Relaxed structures: VO2

In VO2, the spins of the V atoms were started parallel, alternating in sign from one plane of V to the next, or absent. The atoms, the lattice and the sizes of the moments relaxed in each state.

VO2 (P42/mnm), spins ferromagnetic, relaxed in PBEsol (VASP):
{"group": "P4_2/mnm", "cell": {"a": 4.54, "c": 2.806}, "sites": [["O", "4g", 0.2011, 0.7989, 0], ["V", "2b", 0, 0, 0.5]]}

VO2 (P42/mnm), spins alternating (001) planes, relaxed in PBEsol (VASP):
{"group": "P4_2/mnm", "cell": {"a": 4.571, "c": 2.744}, "sites": [["O", "4g", 0.2026, 0.7974, 0], ["V", "2b", 0, 0, 0.5]]}

VO2 (P42/mnm), spins alternating (110) planes, relaxed in PBEsol (VASP):
{"group": "P4_2/mnm", "cell": {"a": 4.57, "c": 2.746}, "sites": [["O", "4f", 0.2025, 0.2025, 0], ["V", "2b", 0, 0, 0.5]]}

VO2 (started in P42/mnm), spins alternating (101) planes, relaxed in PBEsol (VASP):
{"group": "Pnnm", "cell": {"a": 4.57, "b": 4.573, "c": 2.744}, "sites": [["O", "4g", 0.2029, 0.2024, 0], ["V", "2b", 0, 0, 0.5]]}

VO2 (P42/mnm), no spin, relaxed in PBEsol (VASP):
{"group": "P4_2/mnm", "cell": {"a": 4.571, "c": 2.744}, "sites": [["O", "4g", 0.2026, 0.7974, 0], ["V", "2b", 0, 0, 0.5]]}
